Relaxed structures: Ni2Cu2InBi

In Ni2Cu2InBi, every Bi atom was replaced by Sn or Sb. Each began in the structure of Ni2Cu2InBi, and the atoms and the lattice relaxed within its symmetry.

Ni2Cu2InBi (P-6m2), unstable to distortion according to a learned potential, relaxed in PBEsol (our DFT code):
{"group": "P-6m2", "cell": {"a": 4.414, "c": 5.297}, "sites": [["Bi", "1c", "1/3", "2/3", 0], ["Cu", "2i", "2/3", "1/3", 0.2643], ["In", "1b", 0, 0, 0.5], ["Ni", "1a", 0, 0, 0], ["Ni", "1d", "1/3", "2/3", 0.5]]}

Ni2Cu2InBi (P-6m2), unstable to distortion according to a learned potential, relaxed in SOGGA (VASP):
{"group": "P-6m2", "cell": {"a": 4.398, "c": 5.273}, "sites": [["Bi", "1c", "1/3", "2/3", 0], ["Cu", "2i", "2/3", "1/3", 0.2629], ["In", "1b", 0, 0, 0.5], ["Ni", "1a", 0, 0, 0], ["Ni", "1d", "1/3", "2/3", 0.5]]}

Ni2Cu2InBi (P-6m2), unstable to distortion according to a learned potential, relaxed in HSE06 (our DFT code):
{"group": "P-6m2", "cell": {"a": 4.445, "c": 5.339}, "sites": [["Bi", "1c", "1/3", "2/3", 0], ["Cu", "2i", "2/3", "1/3", 0.2625], ["In", "1b", 0, 0, 0.5], ["Ni", "1a", 0, 0, 0], ["Ni", "1d", "1/3", "2/3", 0.5]]}

Ni2Cu2InSn (P-6m2), relaxed in PBEsol (our DFT code):
{"group": "P-6m2", "cell": {"a": 4.315, "c": 5.217}, "sites": [["Cu", "2i", "2/3", "1/3", 0.2514], ["In", "1b", 0, 0, 0.5], ["Ni", "1a", 0, 0, 0], ["Ni", "1d", "1/3", "2/3", 0.5], ["Sn", "1c", "1/3", "2/3", 0]]}

Ni2Cu2InSn (P-6m2), relaxed in SOGGA (VASP):
{"group": "P-6m2", "cell": {"a": 4.302, "c": 5.198}, "sites": [["Cu", "2i", "2/3", "1/3", 0.2511], ["In", "1b", 0, 0, 0.5], ["Ni", "1a", 0, 0, 0], ["Ni", "1d", "1/3", "2/3", 0.5], ["Sn", "1c", "1/3", "2/3", 0]]}

Ni2Cu2InSn (P-6m2), relaxed in HSE06 (our DFT code):
{"group": "P-6m2", "cell": {"a": 4.371, "c": 5.206}, "sites": [["Cu", "2i", "2/3", "1/3", 0.2505], ["In", "1b", 0, 0, 0.5], ["Ni", "1a", 0, 0, 0], ["Ni", "1d", "1/3", "2/3", 0.5], ["Sn", "1c", "1/3", "2/3", 0]]}

Ni2Cu2InSb (P-6m2), unstable to distortion according to a learned potential, relaxed in PBEsol (our DFT code):
{"group": "P-6m2", "cell": {"a": 4.338, "c": 5.201}, "sites": [["Cu", "2i", "2/3", "1/3", 0.2548], ["In", "1b", 0, 0, 0.5], ["Ni", "1a", 0, 0, 0], ["Ni", "1d", "1/3", "2/3", 0.5], ["Sb", "1c", "1/3", "2/3", 0]]}

Ni2Cu2InSb (P-6m2), unstable to distortion according to a learned potential, relaxed in SOGGA (VASP):
{"group": "P-6m2", "cell": {"a": 4.322, "c": 5.183}, "sites": [["Cu", "2i", "2/3", "1/3", 0.2542], ["In", "1b", 0, 0, 0.5], ["Ni", "1a", 0, 0, 0], ["Ni", "1d", "1/3", "2/3", 0.5], ["Sb", "1c", "1/3", "2/3", 0]]}

Ni2Cu2InSb (P-6m2), unstable to distortion according to a learned potential, relaxed in HSE06 (our DFT code):
{"group": "P-6m2", "cell": {"a": 4.365, "c": 5.251}, "sites": [["Cu", "2i", "2/3", "1/3", 0.2537], ["In", "1b", 0, 0, 0.5], ["Ni", "1a", 0, 0, 0], ["Ni", "1d", "1/3", "2/3", 0.5], ["Sb", "1c", "1/3", "2/3", 0]]}
